Computed properties of Pb2Hf2Te3Se3 (Pmc21)

This crystal was derived from Pb2Hf2S3Se3 (Pmc21; itself made from Bi4S3Se3 by substitution) by replacing S by Te.

How was it computed?
PBE: plane-wave DFT (VASP), gave the structure
MACE-MPA-0: machine-learned potential, relaxed for itself

Computing times, on virtual CPUs of a shared server
Method | k-points | One run
PBE (VASP) | 8×3×3 | 3.7 min on 8 CPUs
MACE-MPA-0 | n/a | under 1 s on 1 CPU
One run is the wall time to compute the 20-atom cell from scratch, at fixed geometry with those k-points, plus any analysis of its bands, orbitals and charges, which differs between methods.

The density of states is a broadened average over interpolated bands, and can be 20% or more from the value at the Fermi level itself.

Where are the atoms?
The crystal is orthorhombic, Pmc21 (No. 26), with a = 3.793 Å, b = 12.748 Å, c = 12.119 Å. Its sites are Te 2b (1/2, 0.2175, 0.1527), 2a (0, 0.6848, 0.4101), 2a (0, 0.0627, 0.7058); Se 2b (1/2, 0.4551, 0.2680), 2a (0, 0.5732, 0.0229), 2b (1/2, 0.1982, 0.4361); Hf 2a (0, 0.3023, 0.3213), 2b (1/2, 0.4270, 0.0486); Pb 2b (1/2, 0.7471, 0.1709), 2a (0, 0.0754, 0.9636).

What is known of its stability?
At 0 K, MACE-MPA-0 finds no imaginary vibration in a supercell of 80 atoms.

What does the calculation predict?
Formation energy (eV/atom): PBE gives −0.692, MACE-MPA-0 gives −0.714
Volume per atom (Å³): PBE gives 29.30, MACE-MPA-0 gives 29.44
Bulk modulus (GPa): MACE-MPA-0 gives 22
Density of states within 0.4 eV of E_F (states/eV per atom): PBE gives 0.31

It has no band gap in PBE.